Crystal record: NbWAlCu (Pmm2)

NbWAlCu was derived from NbWIrCu (Pmm2; itself made from WIr by substitution) by replacing Ir by Al.

How was it computed?
r2SCAN: meta-GGA DFT, gave the structure
PBEsol: plane-wave DFT, relaxed for itself

Computing times, on virtual CPUs of a shared AMD EPYC server
Method | k-points | One run
r2SCAN | 14×9×8 | 60 s on 1 CPU
PBEsol | 14×9×8 | 53 s on 1 CPU
r2SCAN+SOC | 14×9×8 | 2.7 min on 1 CPU
HSE06 | 11×7×7 | 68 s on 2 CPUs
HISS | 11×7×7 | 72 s on 2 CPUs
One run is the wall time to compute the 4-atom cell from scratch, at fixed geometry with those k-points, plus any analysis of its bands, orbitals and charges, which differs between methods.

A machine-learned potential finds that this structure, once disturbed, distorts and gains at least 74 meV per atom. The plasma energy is the unscreened one, from the bands' slopes on the Fermi surface, which was sampled on a fine grid of its own, and not on the k-mesh. It is not the plasmon's energy, which is shifted by transitions between bands. Among metals that have been measured, Drude fits to optical data mostly come within 10% of such values for simple and noble metals. They are up to about 40% lower for transition metals and their compounds, and lower still for strongly correlated ones. The mean over directions is a root mean square. Spin-orbit coupling can matter with W: in tests on metals with 5d elements, it lowered the plasma energy by 5% typically and 17% at most. The product ρλ of resistivity and mean free path follows from the Fermi surface alone, which was sampled on a fine grid of its own, and not on the k-mesh. It assumes one mean free path λ for all electrons, and gives neither ρ nor λ by itself. The smaller it is, the less resistivity a thin film's or wire's surfaces add. As a guide to real films it is rough: among metals that have been measured, fits to resistivity against thickness match it for some, and are larger for most, at times tenfold. The mean over directions is a harmonic one. Spin-orbit coupling can matter with W: in tests on W and Pt, it raised ρλ by 10 to 25%.

Where are the atoms?
data_NbWAlCu
_symmetry_space_group_name_H-M 'Pmm2'
_symmetry_Int_Tables_number 25
_cell_length_a 2.793
_cell_length_b 4.45
_cell_length_c 4.895
_cell_angle_alpha 90
_cell_angle_beta 90
_cell_angle_gamma 90
loop_
_atom_site_label
_atom_site_fract_x
_atom_site_fract_y
_atom_site_fract_z
Cu1 0.5 0.5 0.3536
Nb1 0 0 0.1537
W1 0 0.5 0.8413
Al1 0.5 0 0.6515

What is known of its stability?
At 0 K, PBEsol finds it unstable, with imaginary vibration at the zone centre (down to 97i cm⁻¹). In r2SCAN it is unstable against its elements.

What does the calculation predict?
Property | Method and value
Formation energy (eV/atom) | r2SCAN gives 0.069, PBEsol gives 0.084
Volume per atom (Å³) | r2SCAN gives 15.21, PBEsol gives 14.96
Drude plasma energy (mean over directions), in eV | r2SCAN gives 4.08, PBEsol gives 4.13
Resistivity times mean free path, ρλ (mean over directions), in 10⁻¹⁶ Ω m² | r2SCAN gives 12.9, PBEsol gives 11.5

It has no band gap in r2SCAN, and the states at the Fermi level are mainly W d and Nb d. It has none in HSE06 or HISS either.